Relaxed structures: BaMgPt2In

In BaMgPt2In, a fraction x of the Mg atoms was replaced by Cd. Every composition used one cell of 10 atoms with 2 of these sites, and the atoms and the lattice relaxed.

BaMgPt2In (F222), relaxed in PBEsol (our DFT code) (doubtful: the k-mesh, or the interpolation on it, may be too coarse):
{"group": "F222", "cell": {"a": 6.177, "b": 6.19, "c": 11.94}, "sites": [["Ba", "4a", 0, 0, 0], ["In", "4d", 0.25, 0.25, 0.75], ["Mg", "4c", 0.25, 0.25, 0.25], ["Pt", "8g", 0, 0, 0.3876]]}

BaMgPt2In (F222), relaxed in mBEEF (VASP):
{"group": "F222", "cell": {"a": 6.25, "b": 6.252, "c": 11.879}, "sites": [["Ba", "4a", 0, 0, 0], ["In", "4d", 0.25, 0.25, 0.75], ["Mg", "4c", 0.25, 0.25, 0.25], ["Pt", "8g", 0, 0, 0.3869]]}

BaMgPt2In (F222), relaxed in HISS+SOC (our DFT code) (doubtful: the k-mesh, or the interpolation on it, may be too coarse):
{"group": "F222", "cell": {"a": 6.242, "b": 6.257, "c": 11.953}, "sites": [["Ba", "4a", 0, 0, 0], ["In", "4d", 0.25, 0.25, 0.75], ["Mg", "4c", 0.25, 0.25, 0.25], ["Pt", "8g", 0, 0, 0.3858]]}

BaMgPt2In (F222), relaxed in LDA (SIESTA) (doubtful: the k-mesh, or the interpolation on it, may be too coarse):
{"group": "F222", "cell": {"a": 6.164, "b": 6.172, "c": 11.755}, "sites": [["Ba", "4a", 0, 0, 0], ["In", "4d", 0.25, 0.25, 0.75], ["Mg", "4c", 0.25, 0.25, 0.25], ["Pt", "8g", 0, 0, 0.3875]]}

Ba2MgCdPt4In2 (C222), relaxed in LDA (VASP):
{"group": "C222", "cell": {"a": 6.165, "b": 11.829, "c": 6.158}, "sites": [["Ba", "4k", 0.25, 0.25, 0.7463], ["Cd", "2c", 0, 0.5, 0.5], ["In", "2b", 0, 0.5, 0], ["In", "2d", 0, 0, 0.5], ["Mg", "2a", 0, 0, 0], ["Pt", "8l", 0.2443, 0.1383, 0.2425]]}

Ba2MgCdPt4In2 (C222), relaxed in r2SCAN (our DFT code):
{"group": "C222", "cell": {"a": 6.309, "b": 11.946, "c": 6.297}, "sites": [["Ba", "4k", 0.25, 0.25, 0.7473], ["Cd", "2c", 0, 0.5, 0.5], ["In", "2b", 0, 0.5, 0], ["In", "2d", 0, 0, 0.5], ["Mg", "2a", 0, 0, 0], ["Pt", "8l", 0.2442, 0.1368, 0.2426]]}

Ba2MgCdPt4In2 (C222), relaxed in mBEEF (VASP):
{"group": "C222", "cell": {"a": 6.308, "b": 11.838, "c": 6.303}, "sites": [["Ba", "4k", 0.25, 0.25, 0.7471], ["Cd", "2c", 0, 0.5, 0.5], ["In", "2b", 0, 0.5, 0], ["In", "2d", 0, 0, 0.5], ["Mg", "2a", 0, 0, 0], ["Pt", "8l", 0.2442, 0.1379, 0.2423]]}

Ba2MgCdPt4In2 (C222), relaxed in HSE06 (our DFT code):
{"group": "C222", "cell": {"a": 6.313, "b": 11.981, "c": 6.304}, "sites": [["Ba", "4k", 0.25, 0.25, 0.7472], ["Cd", "2c", 0, 0.5, 0.5], ["In", "2b", 0, 0.5, 0], ["In", "2d", 0, 0, 0.5], ["Mg", "2a", 0, 0, 0], ["Pt", "8l", 0.2439, 0.1364, 0.242]]}

Ba2MgCdPt4In2 (C222), relaxed in HISS+SOC (our DFT code):
{"group": "C222", "cell": {"a": 6.298, "b": 11.92, "c": 6.293}, "sites": [["Ba", "4k", 0.25, 0.25, 0.7469], ["Cd", "2c", 0, 0.5, 0.5], ["In", "2b", 0, 0.5, 0], ["In", "2d", 0, 0, 0.5], ["Mg", "2a", 0, 0, 0], ["Pt", "8l", 0.2447, 0.1365, 0.2428]]}

BaCdPt2In (F222), relaxed in PBEsol (our DFT code) (doubtful):
{"group": "F222", "cell": {"a": 6.247, "b": 6.264, "c": 11.91}, "sites": [["Ba", "4a", 0, 0, 0], ["Cd", "4c", 0.25, 0.25, 0.25], ["In", "4d", 0.25, 0.25, 0.75], ["Pt", "8g", 0, 0, 0.3894]]}

BaCdPt2In (F222), relaxed in LDA (VASP) (doubtful: the k-mesh, or the interpolation on it, may be too coarse):
{"group": "F222", "cell": {"a": 6.181, "b": 6.202, "c": 11.855}, "sites": [["Ba", "4a", 0, 0, 0], ["Cd", "4c", 0.25, 0.25, 0.25], ["In", "4d", 0.25, 0.25, 0.75], ["Pt", "8g", 0, 0, 0.3897]]}

BaCdPt2In (F222), relaxed in HSE06 (our DFT code) (doubtful: the k-mesh, or the interpolation on it, may be too coarse):
{"group": "F222", "cell": {"a": 6.332, "b": 6.348, "c": 12.019}, "sites": [["Ba", "4a", 0, 0, 0], ["Cd", "4c", 0.25, 0.25, 0.25], ["In", "4d", 0.25, 0.25, 0.75], ["Pt", "8g", 0, 0, 0.388]]}

BaCdPt2In (F222), relaxed in HISS+SOC (our DFT code) (doubtful: the k-mesh, or the interpolation on it, may be too coarse):
{"group": "F222", "cell": {"a": 6.317, "b": 6.334, "c": 11.957}, "sites": [["Ba", "4a", 0, 0, 0], ["Cd", "4c", 0.25, 0.25, 0.25], ["In", "4d", 0.25, 0.25, 0.75], ["Pt", "8g", 0, 0, 0.388]]}
